Orthorhombic Pd3Zn2Al from first principles

Pd3Zn2Al was built from Au3Zn2Al (Cmmm) by replacing Au by Cu, then replacing Cu by Pd.

The geometry is from r2SCAN (our DFT code, 500 eV cutoff) under symmetry constraints. Values from the hybrid HSE06 (our DFT code), the machine-learned potential PET-OMat-S and SOGGA (VASP) follow a separate relaxation.

Computing times, on virtual CPUs of a shared AMD EPYC server
Method | k-points | One run
r2SCAN (our DFT code) | 9×9×13 | 67 s on 1 CPU
SOGGA (VASP) | 9×9×13 | not given
r2SCAN (our DFT code, second run) | 9×9×13 | 51 s on 1 CPU
HSE06 (our DFT code) | 7×7×11 | 46 s on 6 CPUs
PET-OMat-S | n/a | under 1 s on 1 CPU
One run is the wall time to compute the 6-atom cell from scratch, at fixed geometry with those k-points, plus any analysis of its bands, orbitals and charges, which differs between methods.

A machine-learned potential finds that this structure, once disturbed, distorts and gains at least 5 meV per atom. HSE06 tends to make a metal's bands too wide and its moments too large, so a GGA is often nearer to measurement. SOGGA is a GGA for solids, which keeps the gradient expansion to second order. The density of states is a broadened average over interpolated bands, and can be 20% or more from the value at the Fermi level itself.

The crystal is orthorhombic, Cmmm (No. 65), with a = 4.340 Å, b = 13.017 Å, c = 2.980 Å. Its sites are Al 2c (0, 1/2, 1/2); Zn 4j (0, 0.1690, 1/2); Pd 2a (0, 0, 0), 4i (0, 0.3378, 0).

Method | Formation energy (eV/atom) | Volume per atom (Å³) | Density of states at E_F (states/eV per atom) | Highest phonon at Γ (cm⁻¹)
r2SCAN | −0.697 | 14.03 | 0.36 | 292
HSE06 | −0.835 | 14.21 | 0.29 | 292
PET-OMat-S | −0.673 | 14.52 | n/a | 288
SOGGA | −0.680 | 13.73 | 0.38 | n/a

It has no band gap in r2SCAN. It has none in HSE06 either.

At 0 K, r2SCAN finds no imaginary vibration at the zone centre, though PBEsol in our DFT code finds almost no stiffness against one strain.